Relaxed structures: TiTa2Nb3C3

In TiTa2Nb3C3, every Ta atom was replaced by Mo, Hf or W. Each began in the structure of TiTa2Nb3C3, and the atoms and the lattice relaxed within its symmetry.

TiTa2Nb3C3 (R3), relaxed in vdW-DF3-opt1 (Quantum ESPRESSO):
{"group": "R3", "cell": {"a": 5.361, "c": 14.785}, "sites": [["C", "9b", 0.0003, 0.3341, 0.3322], ["Nb", "9b", 0.0018, 0.6667, 0.4179], ["Ta", "3a", 0, 0, 0.2488], ["Ta", "3a", 0, 0, 0.9161], ["Ti", "3a", 0, 0, 0.5847]]}

TiTa2Nb3C3 (R3), relaxed in r2SCAN+SOC (our DFT code):
{"group": "R3", "cell": {"a": 5.384, "c": 14.862}, "sites": [["C", "9b", 0.0005, 0.3338, 0.6679], ["Nb", "9b", 0.0023, 0.6668, 0.9156], ["Ta", "3a", 0, 0, 0.0833], ["Ta", "3a", 0, 0, 0.7507], ["Ti", "3a", 0, 0, 0.4153]]}

TiTa2Nb3C3 (R3), relaxed in HSE12 (our DFT code):
{"group": "R3", "cell": {"a": 5.355, "c": 14.823}, "sites": [["C", "9b", 0.0005, 0.3326, 0.6656], ["Nb", "9b", 0.0015, 0.6671, 0.4174], ["Ta", "3a", 0, 0, 0.2492], ["Ta", "3a", 0, 0, 0.9167], ["Ti", "3a", 0, 0, 0.5852]]}

TiMo2Nb3C3 (R3), relaxed in PBEsol (our DFT code):
{"group": "R3", "cell": {"a": 5.313, "c": 14.417}, "sites": [["C", "9b", 0.0009, 0.3334, 0.3312], ["Mo", "3a", 0, 0, 0.2518], ["Mo", "3a", 0, 0, 0.9201], ["Nb", "9b", 0.0016, 0.6702, 0.7508], ["Ti", "3a", 0, 0, 0.582]]}

TiMo2Nb3C3 (R3), relaxed in r2SCAN+SOC (our DFT code):
{"group": "R3", "cell": {"a": 5.349, "c": 14.521}, "sites": [["C", "9b", 0.0008, 0.3334, 0.3313], ["Mo", "3a", 0, 0, 0.2515], ["Mo", "3a", 0, 0, 0.92], ["Nb", "9b", 0.0013, 0.6699, 0.7509], ["Ti", "3a", 0, 0, 0.5819]]}

TiMo2Nb3C3 (R3), relaxed in HSE06 (our DFT code):
{"group": "R3", "cell": {"a": 5.318, "c": 14.444}, "sites": [["C", "9b", 0.0004, 0.3345, 0.0021], ["Mo", "3a", 0, 0, 0.0792], ["Mo", "3a", 0, 0, 0.7483], ["Nb", "9b", 0.0029, 0.6675, 0.9161], ["Ti", "3a", 0, 0, 0.4179]]}

TiMo2Nb3C3 (R3), relaxed in HSE12 (our DFT code):
{"group": "R3", "cell": {"a": 5.309, "c": 14.429}, "sites": [["C", "9b", 0.0013, 0.3339, 0.3312], ["Mo", "3a", 0, 0, 0.2516], ["Mo", "3a", 0, 0, 0.9209], ["Nb", "9b", 0.0007, 0.6694, 0.7505], ["Ti", "3a", 0, 0, 0.5821]]}

TiHf2Nb3C3 (R3), relaxed in PBEsol (our DFT code):
{"group": "R3", "cell": {"a": 5.414, "c": 15.14}, "sites": [["C", "9b", 0.0061, 0.3381, 0.999], ["Hf", "3a", 0, 0, 0.0861], ["Hf", "3a", 0, 0, 0.7524], ["Nb", "9b", 0.0019, 0.6709, 0.5847], ["Ti", "3a", 0, 0, 0.4104]]}

TiHf2Nb3C3 (R3), relaxed in r2SCAN+SOC (our DFT code):
{"group": "R3", "cell": {"a": 5.46, "c": 15.234}, "sites": [["C", "9b", 0.0014, 0.3286, 0.6676], ["Hf", "3a", 0, 0, 0.2477], ["Hf", "3a", 0, 0, 0.914], ["Nb", "9b", 0.0039, 0.668, 0.0821], ["Ti", "3a", 0, 0, 0.589]]}

TiHf2Nb3C3 (R3), relaxed in HSE06 (our DFT code):
{"group": "R3", "cell": {"a": 5.441, "c": 15.24}, "sites": [["C", "9b", 0.0016, 0.3266, 0.668], ["Hf", "3a", 0, 0, 0.2475], ["Hf", "3a", 0, 0, 0.9135], ["Nb", "9b", 0.0046, 0.6694, 0.0816], ["Ti", "3a", 0, 0, 0.5902]]}

TiHf2Nb3C3 (R3), relaxed in HSE12 (our DFT code):
{"group": "R3", "cell": {"a": 5.437, "c": 15.233}, "sites": [["C", "9b", 0.0017, 0.3259, 0.668], ["Hf", "3a", 0, 0, 0.2475], ["Hf", "3a", 0, 0, 0.9133], ["Nb", "9b", 0.0049, 0.6698, 0.0817], ["Ti", "3a", 0, 0, 0.5902]]}

TiW2Nb3C3 (R3), relaxed in PBEsol (our DFT code):
{"group": "R3", "cell": {"a": 5.307, "c": 14.44}, "sites": [["C", "9b", 0.0001, 0.3338, 0.9978], ["Nb", "9b", 0.0021, 0.671, 0.7513], ["Ti", "3a", 0, 0, 0.5822], ["W", "3a", 0, 0, 0.2513], ["W", "3a", 0, 0, 0.9191]]}

TiW2Nb3C3 (R3), relaxed in vdW-DF3-opt1 (Quantum ESPRESSO):
{"group": "R3", "cell": {"a": 5.321, "c": 14.464}, "sites": [["C", "9b", 0.0008, 0.3336, 0.3312], ["Nb", "9b", 0.002, 0.6707, 0.7518], ["Ti", "3a", 0, 0, 0.582], ["W", "3a", 0, 0, 0.2507], ["W", "3a", 0, 0, 0.9186]]}

TiW2Nb3C3 (R3), relaxed in r2SCAN+SOC (our DFT code):
{"group": "R3", "cell": {"a": 5.336, "c": 14.532}, "sites": [["C", "9b", 0.0005, 0.3338, 0.9976], ["Nb", "9b", 0.002, 0.6711, 0.7516], ["Ti", "3a", 0, 0, 0.5819], ["W", "3a", 0, 0, 0.2512], ["W", "3a", 0, 0, 0.9192]]}

TiW2Nb3C3 (R3), relaxed in HSE06 (our DFT code):
{"group": "R3", "cell": {"a": 5.31, "c": 14.477}, "sites": [["C", "9b", 0.0008, 0.3337, 0.3312], ["Nb", "9b", 0.0015, 0.6705, 0.7511], ["Ti", "3a", 0, 0, 0.5823], ["W", "3a", 0, 0, 0.2513], ["W", "3a", 0, 0, 0.9196]]}

TiW2Nb3C3 (R3), relaxed in HSE12 (our DFT code):
{"group": "R3", "cell": {"a": 5.302, "c": 14.467}, "sites": [["C", "9b", 0.001, 0.3339, 0.3312], ["Nb", "9b", 0.0013, 0.6704, 0.7511], ["Ti", "3a", 0, 0, 0.5822], ["W", "3a", 0, 0, 0.2513], ["W", "3a", 0, 0, 0.9197]]}

TiHf2Nb3C3 (R3), held on the lattice of TiTa2Nb3C3, relaxed in r2SCAN (our DFT code):
{"group": "R3", "cell": {"a": 5.385, "c": 14.867}, "sites": [["C", "9b", 0.0066, 0.3385, 0.9991], ["Hf", "3a", 0, 0, 0.0871], ["Hf", "3a", 0, 0, 0.7535], ["Nb", "9b", 0.0011, 0.6713, 0.583], ["Ti", "3a", 0, 0, 0.4131]]}

TiHf2Nb3C3 (R3), held on the lattice of TiTa2Nb3C3, relaxed in PBEsol (our DFT code):
{"group": "R3", "cell": {"a": 5.348, "c": 14.768}, "sites": [["C", "9b", 0.0014, 0.3282, 0.6676], ["Hf", "3a", 0, 0, 0.2465], ["Hf", "3a", 0, 0, 0.9129], ["Nb", "9b", 0.0049, 0.6682, 0.0836], ["Ti", "3a", 0, 0, 0.5873]]}

TiHf2Nb3C3 (R3), held on the lattice of TiTa2Nb3C3, relaxed in r2SCAN+SOC (our DFT code):
{"group": "R3", "cell": {"a": 5.384, "c": 14.862}, "sites": [["C", "9b", 0.0014, 0.3284, 0.6675], ["Hf", "3a", 0, 0, 0.2466], ["Hf", "3a", 0, 0, 0.913], ["Nb", "9b", 0.0045, 0.6677, 0.0837], ["Ti", "3a", 0, 0, 0.5869]]}

TiHf2Nb3C3 (R3), held on the lattice of TiTa2Nb3C3, relaxed in HSE06 (our DFT code):
{"group": "R3", "cell": {"a": 5.362, "c": 14.835}, "sites": [["C", "9b", 0.0083, 0.3399, 0.9988], ["Hf", "3a", 0, 0, 0.0874], ["Hf", "3a", 0, 0, 0.7536], ["Nb", "9b", 0.002, 0.6722, 0.5833], ["Ti", "3a", 0, 0, 0.4124]]}

TiHf2Nb3C3 (R3), held on the lattice of TiTa2Nb3C3, relaxed in HSE12 (our DFT code):
{"group": "R3", "cell": {"a": 5.356, "c": 14.822}, "sites": [["C", "9b", 0.0088, 0.3404, 0.9988], ["Hf", "3a", 0, 0, 0.0876], ["Hf", "3a", 0, 0, 0.7537], ["Nb", "9b", 0.0021, 0.6724, 0.5833], ["Ti", "3a", 0, 0, 0.4124]]}
